Relaxed structures: CdHgTe2

Films of CdHgTe2 with (11-20) faces were cut to different thicknesses. Each has the bulk's composition, and bare surfaces. The in-plane lattice was held at the bulk's, and all atoms relaxed.

The (11-20) surface of CdHgTe2 (P3m1), 4.7 Å film, relaxed in PBE (GPAW):
8
Lattice="7.6698 0 0 0 8.1034 0 0 0 15.3393" pbc="T T F"
Te 4.945 1.268 6.262
Te 1.092 6.848 6.276
Cd 7.527 1.033 7.319
Hg 3.693 7.059 7.321
Hg 3.693 3.007 8.018
Cd 7.527 5.084 8.02
Te 1.092 2.796 9.063
Te 4.945 5.32 9.078

The (11-20) surface of CdHgTe2 (P3m1), 7.0 Å film, relaxed in PBE (GPAW):
12
Lattice="7.6698 0 0 0 8.1034 0 0 0 17.6785" pbc="T T F"
Te 4.858 1.512 6.315
Te 0.984 6.592 6.345
Cd 7.491 0.922 7.023
Hg 3.624 7.204 6.996
Hg 4.067 2.566 8.839
Te 1.076 2.699 8.839
Te 4.901 5.409 8.839
Cd 0.146 5.487 8.839
Cd 7.491 0.922 10.656
Hg 3.624 7.204 10.682
Te 0.984 6.592 11.333
Te 4.858 1.512 11.364

The (11-20) surface of CdHgTe2 (P3m1), 9.4 Å film, relaxed in PBE (GPAW):
16
Lattice="7.6698 0 0 0 8.1034 0 0 0 20.0178" pbc="T T F"
Te 4.848 1.454 6.287
Te 0.972 6.648 6.315
Cd 7.451 0.921 7.132
Hg 3.595 7.192 7.086
Hg 3.961 2.636 8.699
Cd 0.102 5.45 8.722
Te 1.036 2.712 8.898
Te 4.879 5.4 8.879
Te 4.879 1.348 11.139
Te 1.036 6.764 11.12
Cd 0.102 1.398 11.296
Hg 3.961 6.688 11.319
Hg 3.595 3.14 12.932
Cd 7.451 4.973 12.886
Te 0.972 2.596 13.703
Te 4.848 5.506 13.731

The (11-20) surface of CdHgTe2 (P3m1), 11.7 Å film, relaxed in PBE (GPAW):
20
Lattice="7.6698 0 0 0 8.1034 0 0 0 22.357" pbc="T T F"
Te 4.823 1.471 6.304
Te 0.945 6.625 6.344
Cd 7.43 0.913 7.106
Hg 3.571 7.201 7.057
Hg 3.944 2.628 8.741
Te 1.026 2.721 8.85
Te 4.867 5.39 8.83
Cd 0.084 5.457 8.781
Cd 0.088 1.358 11.179
Te 4.871 1.375 11.179
Te 1.015 6.741 11.179
Hg 3.922 6.748 11.179
Te 1.026 2.721 13.507
Te 4.867 5.39 13.527
Hg 3.944 2.628 13.616
Cd 0.084 5.457 13.576
Cd 7.43 0.913 15.251
Hg 3.571 7.201 15.3
Te 0.945 6.625 16.013
Te 4.823 1.471 16.053
